Relaxed structures: Mg3Sb2

A uniaxial stress strained Mg3Sb2 along [11-20]. Positive strain is tensile. The atoms and the rest of the lattice relaxed, so that the only stress is the imposed one.

Mg3Sb2 (P-3m1), relaxed in rSCAN (VASP):
{"group": "P-3m1", "cell": {"a": 4.569, "c": 7.244}, "sites": [["Mg", "1a", 0, 0, 0], ["Mg", "2d", "1/3", "2/3", 0.3668], ["Sb", "2d", "1/3", "2/3", 0.7716]]}

Mg3Sb2 (P-3m1), -2% uniaxial strain along [11-20], relaxed in r2SCAN (VASP):
{"group": "C2/m", "cell": {"a": 8.003, "b": 4.476, "c": 7.26, "beta": 90.86}, "sites": [["Mg", "2a", 0, 0, 0], ["Mg", "4i", 0.1645, 0.5, 0.6328], ["Sb", "4i", 0.1626, 0.5, 0.2284]]}

Mg3Sb2 (P-3m1), -2% uniaxial strain along [11-20], relaxed in PBEsol (VASP):
{"group": "C2/m", "cell": {"a": 7.973, "b": 4.466, "c": 7.198, "beta": 90.43}, "sites": [["Mg", "2a", 0, 0, 0], ["Mg", "4i", 0.1637, 0.5, 0.6318], ["Sb", "4i", 0.1645, 0.5, 0.2237]]}

Mg3Sb2 (P-3m1), -1% uniaxial strain along [11-20], relaxed in r2SCAN (VASP):
{"group": "C2/m", "cell": {"a": 7.955, "b": 4.522, "c": 7.251, "beta": 90.41}, "sites": [["Mg", "2a", 0, 0, 0], ["Mg", "4i", 0.1655, 0.5, 0.6331], ["Sb", "4i", 0.1648, 0.5, 0.2283]]}

Mg3Sb2 (P-3m1), +1% uniaxial strain along [11-20], relaxed in r2SCAN (VASP):
{"group": "C2/m", "cell": {"a": 7.873, "b": 4.613, "c": 7.232, "beta": 90.44}, "sites": [["Mg", "2a", 0, 0, 0], ["Mg", "4i", 0.1679, 0.5, 0.3661], ["Sb", "4i", 0.1685, 0.5, 0.7714]]}

Mg3Sb2 (P-3m1), +1% uniaxial strain along [11-20], relaxed in PBEsol (VASP):
{"group": "C2/m", "cell": {"a": 7.855, "b": 4.603, "c": 7.166, "beta": 90.27}, "sites": [["Mg", "2a", 0, 0, 0], ["Mg", "4i", 0.1682, 0.5, 0.3669], ["Sb", "4i", 0.1678, 0.5, 0.7761]]}

Mg3Sb2 (P-3m1), +2% uniaxial strain along [11-20], relaxed in r2SCAN (VASP):
{"group": "C2/m", "cell": {"a": 7.834, "b": 4.659, "c": 7.226, "beta": 90.92}, "sites": [["Mg", "2a", 0, 0, 0], ["Mg", "4i", 0.1691, 0.5, 0.3658], ["Sb", "4i", 0.1705, 0.5, 0.7711]]}

Mg3Sb2 (P-3m1), +2% uniaxial strain along [11-20], relaxed in PBEsol (VASP):
{"group": "C2/m", "cell": {"a": 7.818, "b": 4.648, "c": 7.152, "beta": 90.54}, "sites": [["Mg", "2a", 0, 0, 0], ["Mg", "4i", 0.1698, 0.5, 0.3663], ["Sb", "4i", 0.1689, 0.5, 0.7761]]}

Mg3Sb2 (P-3m1), +2% uniaxial strain along [11-20], relaxed in rSCAN (VASP):
{"group": "C2/m", "cell": {"a": 7.837, "b": 4.661, "c": 7.228, "beta": 90.94}, "sites": [["Mg", "2a", 0, 0, 0], ["Mg", "4i", 0.1691, 0.5, 0.3659], ["Sb", "4i", 0.1705, 0.5, 0.7711]]}

Mg3Sb2 (P-3m1), +2% uniaxial strain along [11-20], other dimensions held, relaxed in r2SCAN (VASP):
{"group": "C2/m", "cell": {"a": 7.912, "b": 4.659, "c": 7.241, "beta": 90.0}, "sites": [["Mg", "2a", 0, 0, 0], ["Mg", "4i", 0.1682, 0.5, 0.6346], ["Sb", "4i", 0.1681, 0.5, 0.2293]]}

Mg3Sb2 (P-3m1), +2% uniaxial strain along [11-20], other dimensions held, relaxed in PBEsol (VASP):
{"group": "C2/m", "cell": {"a": 7.893, "b": 4.648, "c": 7.177, "beta": 90.0}, "sites": [["Mg", "2a", 0, 0, 0], ["Mg", "4i", 0.1686, 0.5, 0.6339], ["Sb", "4i", 0.1677, 0.5, 0.2245]]}
